Relaxed structures: TaAuAg

In TaAuAg, every Au atom was replaced by Cu, Zn or Cd. Each began in the structure of TaAuAg, and the atoms and the lattice relaxed within its symmetry.

TaAuAg (P4/nmm), relaxed in PBEsol (our DFT code):
{"group": "P4/nmm", "origin": 2, "cell": {"a": 2.847, "c": 12.58}, "sites": [["Ag", "2c", 0.25, 0.25, 0.5815], ["Au", "2c", 0.25, 0.25, 0.251], ["Ta", "2c", 0.25, 0.25, 0.9123]]}

TaAuAg (P4/nmm), relaxed in LDA (VASP):
{"group": "P4/nmm", "origin": 2, "cell": {"a": 2.824, "c": 12.483}, "sites": [["Ag", "2c", 0.25, 0.25, 0.5806], ["Au", "2c", 0.25, 0.25, 0.2526], ["Ta", "2c", 0.25, 0.25, 0.9118]]}

TaAuAg (P4/nmm), relaxed in r2SCAN (our DFT code):
{"group": "P4/nmm", "origin": 2, "cell": {"a": 2.864, "c": 12.754}, "sites": [["Ag", "2c", 0.25, 0.25, 0.5821], ["Au", "2c", 0.25, 0.25, 0.2497], ["Ta", "2c", 0.25, 0.25, 0.913]]}

TaAuAg (P4/nmm), relaxed in r2SCAN-L (VASP):
{"group": "P4/nmm", "origin": 2, "cell": {"a": 2.882, "c": 12.842}, "sites": [["Ag", "2c", 0.25, 0.25, 0.5823], ["Au", "2c", 0.25, 0.25, 0.2489], ["Ta", "2c", 0.25, 0.25, 0.9138]]}

TaCuAg (P4/nmm), relaxed in LDA (VASP):
{"group": "P4/nmm", "origin": 2, "cell": {"a": 2.756, "c": 11.758}, "sites": [["Ag", "2c", 0.25, 0.25, 0.5889], ["Cu", "2c", 0.25, 0.25, 0.257], ["Ta", "2c", 0.25, 0.25, 0.9037]]}

TaCuAg (P4/nmm), relaxed in r2SCAN (our DFT code):
{"group": "P4/nmm", "origin": 2, "cell": {"a": 2.79, "c": 12.085}, "sites": [["Ag", "2c", 0.25, 0.25, 0.5904], ["Cu", "2c", 0.25, 0.25, 0.2542], ["Ta", "2c", 0.25, 0.25, 0.9053]]}

TaCuAg (P4/nmm), relaxed in r2SCAN-L (VASP):
{"group": "P4/nmm", "origin": 2, "cell": {"a": 2.804, "c": 12.197}, "sites": [["Ag", "2c", 0.25, 0.25, 0.5907], ["Cu", "2c", 0.25, 0.25, 0.2528], ["Ta", "2c", 0.25, 0.25, 0.9063]]}

TaZnAg (P4/nmm), unstable to distortion according to a learned potential, relaxed in LDA (VASP):
{"group": "P4/nmm", "origin": 2, "cell": {"a": 2.781, "c": 12.061}, "sites": [["Ag", "2c", 0.25, 0.25, 0.5864], ["Ta", "2c", 0.25, 0.25, 0.9049], ["Zn", "2c", 0.25, 0.25, 0.2602]]}

TaZnAg (P4/nmm), unstable to distortion according to a learned potential, relaxed in r2SCAN (our DFT code):
{"group": "P4/nmm", "origin": 2, "cell": {"a": 2.826, "c": 12.285}, "sites": [["Ag", "2c", 0.25, 0.25, 0.5873], ["Ta", "2c", 0.25, 0.25, 0.9057], ["Zn", "2c", 0.25, 0.25, 0.2579]]}

TaZnAg (P4/nmm), unstable to distortion according to a learned potential, relaxed in r2SCAN-L (VASP):
{"group": "P4/nmm", "origin": 2, "cell": {"a": 2.841, "c": 12.376}, "sites": [["Ag", "2c", 0.25, 0.25, 0.5877], ["Ta", "2c", 0.25, 0.25, 0.9067], ["Zn", "2c", 0.25, 0.25, 0.256]]}

TaCdAg (P4/nmm), unstable to distortion according to a learned potential, relaxed in LDA (VASP):
{"group": "P4/nmm", "origin": 2, "cell": {"a": 2.812, "c": 13.156}, "sites": [["Ag", "2c", 0.25, 0.25, 0.578], ["Cd", "2c", 0.25, 0.25, 0.2594], ["Ta", "2c", 0.25, 0.25, 0.9149]]}

TaCdAg (P4/nmm), unstable to distortion according to a learned potential, relaxed in r2SCAN (our DFT code):
{"group": "P4/nmm", "origin": 2, "cell": {"a": 2.853, "c": 13.5}, "sites": [["Ag", "2c", 0.25, 0.25, 0.579], ["Cd", "2c", 0.25, 0.25, 0.257], ["Ta", "2c", 0.25, 0.25, 0.9161]]}

TaCdAg (P4/nmm), unstable to distortion according to a learned potential, relaxed in r2SCAN-L (VASP):
{"group": "P4/nmm", "origin": 2, "cell": {"a": 2.871, "c": 13.58}, "sites": [["Ag", "2c", 0.25, 0.25, 0.5791], ["Cd", "2c", 0.25, 0.25, 0.2561], ["Ta", "2c", 0.25, 0.25, 0.9168]]}

TaZnAg (P4/nmm), held on the lattice of TaAuAg, relaxed in PBEsol (our DFT code):
{"group": "P4/nmm", "origin": 2, "cell": {"a": 2.847, "c": 12.581}, "sites": [["Ag", "2c", 0.25, 0.25, 0.5877], ["Ta", "2c", 0.25, 0.25, 0.9078], ["Zn", "2c", 0.25, 0.25, 0.2558]]}

TaZnAg (P4/nmm), held on the lattice of TaAuAg, relaxed in LDA (VASP):
{"group": "P4/nmm", "origin": 2, "cell": {"a": 2.824, "c": 12.482}, "sites": [["Ag", "2c", 0.25, 0.25, 0.5872], ["Ta", "2c", 0.25, 0.25, 0.907], ["Zn", "2c", 0.25, 0.25, 0.2572]]}

TaZnAg (P4/nmm), held on the lattice of TaAuAg, relaxed in r2SCAN (our DFT code):
{"group": "P4/nmm", "origin": 2, "cell": {"a": 2.864, "c": 12.754}, "sites": [["Ag", "2c", 0.25, 0.25, 0.5887], ["Ta", "2c", 0.25, 0.25, 0.9079], ["Zn", "2c", 0.25, 0.25, 0.2537]]}

TaZnAg (P4/nmm), held on the lattice of TaAuAg, relaxed in r2SCAN-L (VASP):
{"group": "P4/nmm", "origin": 2, "cell": {"a": 2.882, "c": 12.843}, "sites": [["Ag", "2c", 0.25, 0.25, 0.5891], ["Ta", "2c", 0.25, 0.25, 0.909], ["Zn", "2c", 0.25, 0.25, 0.2518]]}
